Relaxed structures: Hf2SeTe3

One point defect at a time was put into Hf2SeTe3: Hf interstitial; Li interstitial. The perfect cell has 36 atoms. Its lattice was held, and the atoms relaxed.

Hf2SeTe3 (P-3m1), relaxed in rVV10 (our DFT code):
{"group": "P-3m1", "cell": {"a": 7.883, "c": 6.734}, "sites": [["Hf", "1a", 0, 0, 0], ["Hf", "3e", 0, 0.5, 0], ["Se", "2d", "1/3", "2/3", 0.2226], ["Te", "6i", 0.1667, 0.3335, 0.7298]]}

Hf2SeTe3 (P-3m1), relaxed in SCAN+rVV10 (VASP):
{"group": "P-3m1", "cell": {"a": 7.766, "c": 6.753}, "sites": [["Hf", "1a", 0, 0, 0], ["Hf", "3e", 0, 0.5, 0], ["Se", "2d", "1/3", "2/3", 0.2158], ["Te", "6i", 0.1666, 0.3331, 0.7354]]}

A neutral Hf interstitial in Hf2SeTe3 (P-3m1), 36-atom cell, relaxed in r2SCAN+D3(BJ) (our DFT code):
37
Lattice="7.8278 0 6.708 -3.9139 6.7791 6.708 -3.9139 -6.7791 6.708" pbc="T T T"
Te 0.007 2.295 4.887
Te 1.97 -1.178 4.973
Te -1.909 -1.122 4.951
Hf -1.957 -3.39 6.708
Hf 3.914 0 6.708
Hf 0.077 0.103 6.664
Hf -1.957 3.39 6.708
Hf 1.931 -3.424 6.826
Hf -3.792 0.022 6.757
Se -3.923 -2.269 8.136
Se 0.011 4.522 8.151
Se 3.877 -2.272 8.329
Te 5.858 1.178 8.442
Te -2.005 -5.658 8.465
Te -0.11 -2.169 8.537
Te -1.901 1.164 8.512
Te 1.992 1.196 8.455
Te -3.921 4.484 8.529
Hf 1.957 -3.39 10.062
Te 4.024 -4.61 11.587
Te -5.926 -1.164 11.612
Te -1.974 -1.065 11.627
Te 2.005 -0.975 11.58
Te -0.043 2.291 11.693
Te 1.922 5.583 11.669
Se 0.037 -4.507 11.795
Se -3.905 2.269 11.988
Se 3.903 2.257 11.973
Hf 1.983 -3.355 13.298
Hf -1.96 -3.304 13.375
Hf -4.036 -0.022 13.367
Hf 0 0 13.416
Hf 1.96 3.304 13.456
Hf 3.837 6.676 13.46
Te 0.043 -2.291 15.139
Te 1.974 1.065 15.205
Te -2.005 0.975 15.252

A neutral Hf interstitial in Hf2SeTe3 (P-3m1), 36-atom cell, relaxed in rVV10 (our DFT code):
37
Lattice="7.8827 0 6.7342 -3.9413 6.8266 6.7342 -3.9413 -6.8266 6.7342" pbc="T T T"
Te -1.922 -1.128 4.938
Te 0.009 2.326 4.868
Te 1.983 -1.176 4.951
Hf -1.971 -3.413 6.734
Hf 3.941 0 6.734
Hf 0.085 0.128 6.678
Hf -1.971 3.413 6.734
Hf 1.933 -3.44 6.831
Hf -3.791 0.019 6.797
Se -3.946 -2.284 8.217
Se 0.001 4.561 8.222
Se 3.916 -2.291 8.369
Te -2.019 -5.699 8.53
Te 2.007 1.207 8.522
Te 5.899 1.176 8.518
Te -0.121 -2.171 8.581
Te -1.907 1.182 8.585
Te -3.951 4.5 8.6
Hf 1.971 -3.413 10.101
Te 4.062 -4.656 11.621
Te -5.976 -1.182 11.618
Te -1.991 -1.073 11.644
Te 2.03 -0.973 11.618
Te -0.044 2.305 11.7
Te 1.934 5.62 11.68
Se 0.026 -4.536 11.833
Se -3.937 2.284 11.986
Se 3.94 2.265 11.98
Hf 2.008 -3.386 13.372
Hf -1.984 -3.308 13.442
Hf -4.091 -0.019 13.406
Hf 0 0 13.468
Hf 1.984 3.308 13.495
Hf 3.857 6.699 13.525
Te 0.044 -2.305 15.237
Te -2.03 0.973 15.318
Te 1.991 1.073 15.292

A neutral Hf interstitial in Hf2SeTe3 (P-3m1), 36-atom cell, relaxed in SCAN+rVV10 (VASP):
37
Lattice="7.766 0 6.7526 -3.883 6.7256 6.7526 -3.883 -6.7256 6.7526" pbc="T T T"
Te 0.006 2.275 4.926
Te 1.954 -1.179 5.024
Te -1.887 -1.113 4.99
Hf 0.087 0.11 6.712
Hf -1.942 -3.363 6.753
Hf -3.752 0.016 6.799
Hf 3.883 0 6.753
Hf -1.942 3.363 6.753
Hf 1.92 -3.409 6.897
Se -3.897 -2.255 8.176
Se 0.014 4.486 8.193
Se 3.848 -2.253 8.388
Te -1.996 -5.612 8.516
Te 1.98 1.193 8.505
Te 5.812 1.179 8.481
Te -0.111 -2.149 8.592
Te -1.887 1.156 8.562
Te -3.889 4.451 8.579
Hf 1.942 -3.363 10.129
Te 3.994 -4.576 11.666
Te -5.879 -1.156 11.696
Te -1.963 -1.049 11.71
Te 1.987 -0.958 11.651
Te -0.048 2.276 11.782
Te 1.903 5.533 11.752
Se 0.035 -4.473 11.87
Se 3.869 2.24 12.065
Se -3.869 2.255 12.082
Hf 1.963 -3.316 13.361
Hf -1.939 -3.266 13.457
Hf -4.014 -0.016 13.459
Hf 0 0 13.505
Hf 3.796 6.616 13.546
Hf 1.939 3.266 13.553
Te 0.048 -2.276 15.229
Te 1.963 1.049 15.301
Te -1.987 0.958 15.359

A neutral Li interstitial in Hf2SeTe3 (P-3m1), 36-atom cell, relaxed in r2SCAN+D3(BJ) (our DFT code):
37
Lattice="7.8278 0 6.708 -3.9139 6.7791 6.708 -3.9139 -6.7791 6.708" pbc="T T T"
Te -1.949 -1.127 4.937
Te 1.966 -1.116 4.908
Te 0.006 2.282 4.909
Hf -1.957 -3.39 6.708
Hf -3.869 0.013 6.741
Hf 0.02 0.045 6.679
Hf 3.914 0 6.708
Hf -1.957 3.39 6.708
Se -3.897 -2.259 8.19
Se 3.884 -2.276 8.171
Se -0.002 4.527 8.16
Te -1.965 -5.652 8.479
Te -0.016 -2.229 8.458
Te -1.928 1.143 8.498
Te 1.965 1.146 8.475
Te 5.862 1.116 8.508
Te -3.92 4.497 8.507
Li 1.957 -3.39 10.062
Te -5.9 -1.143 11.626
Te -1.955 -1.115 11.63
Te 0.007 2.254 11.627
Te 1.949 5.633 11.649
Te 3.93 -4.55 11.666
Te 1.979 -1.1 11.668
Se -3.931 2.259 11.934
Se 0.03 -4.503 11.953
Se 3.916 2.252 11.964
Hf -1.97 3.386 13.348
Hf -1.963 -3.363 13.409
Hf -3.959 -0.013 13.383
Hf 0 0 13.416
Hf 1.963 3.363 13.423
Hf 3.894 6.734 13.445
Hf 1.97 -3.386 13.484
Te -0.007 -2.254 15.205
Te -1.979 1.1 15.164
Te 1.955 1.115 15.202

A neutral Li interstitial in Hf2SeTe3 (P-3m1), 36-atom cell, relaxed in rVV10 (our DFT code):
37
Lattice="7.8827 0 6.7342 -3.9413 6.8266 6.7342 -3.9413 -6.8266 6.7342" pbc="T T T"
Te -1.965 -1.134 4.923
Te 1.98 -1.125 4.893
Te 0.005 2.302 4.892
Hf -1.971 -3.413 6.734
Hf 0.019 0.048 6.703
Hf 3.941 0 6.734
Hf -1.971 3.413 6.734
Hf -3.895 0.016 6.77
Hf -3.961 6.779 6.765
Se 3.914 -2.291 8.238
Se -0.002 4.558 8.232
Se -3.924 -2.274 8.263
Te -1.977 -5.692 8.546
Te -0.023 -2.239 8.52
Te 1.981 1.156 8.542
Te 5.903 1.125 8.575
Te -1.942 1.155 8.567
Te -3.947 4.525 8.576
Li 1.971 -3.413 10.101
Te -5.941 -1.155 11.635
Te -1.972 -1.125 11.64
Te 0.007 2.272 11.639
Te 3.965 -4.587 11.683
Te 1.997 -1.098 11.684
Te 1.96 5.671 11.661
Se -3.959 2.274 11.94
Se 0.028 -4.535 11.964
Se 3.944 2.268 11.97
Hf -3.988 -0.016 13.433
Hf -1.986 3.408 13.4
Hf -1.977 -3.388 13.461
Hf 1.986 -3.408 13.537
Hf 0 0 13.468
Hf 1.977 3.388 13.475
Te -0.007 -2.272 15.298
Te -1.997 1.098 15.252
Te 1.972 1.125 15.296

A neutral Li interstitial in Hf2SeTe3 (P-3m1), 36-atom cell, relaxed in SCAN+rVV10 (VASP):
37
Lattice="7.766 0 6.7526 -3.883 6.7256 6.7526 -3.883 -6.7256 6.7526" pbc="T T T"
Te 1.947 -1.108 4.948
Te 0.004 2.264 4.946
Te -1.933 -1.116 4.976
Hf 0.018 0.048 6.73
Hf -1.942 -3.363 6.753
Hf -3.838 0.018 6.783
Hf 3.883 0 6.753
Hf -1.942 3.363 6.753
Se 3.856 -2.258 8.218
Se -3.865 -2.239 8.233
Se -0.002 4.49 8.209
Te -1.95 -5.61 8.529
Te -0.018 -2.208 8.511
Te 1.953 1.143 8.527
Te -1.914 1.138 8.554
Te 5.819 1.108 8.557
Te -3.887 4.462 8.559
Li 1.942 -3.363 10.129
Te 3.902 -4.518 11.747
Te -5.852 -1.138 11.704
Te -1.943 -1.105 11.71
Te 1.964 -1.086 11.75
Te 0.005 2.236 11.709
Te 1.93 5.583 11.731
Se 0.027 -4.467 12.04
Se -3.901 2.239 12.025
Se 3.885 2.236 12.049
Hf -1.954 3.359 13.441
Hf -1.949 -3.332 13.496
Hf -3.928 -0.018 13.475
Hf 0 0 13.505
Hf 1.949 3.332 13.514
Hf 3.865 6.678 13.528
Hf 1.954 -3.359 13.57
Te -0.005 -2.236 15.302
Te -1.964 1.086 15.261
Te 1.943 1.105 15.3
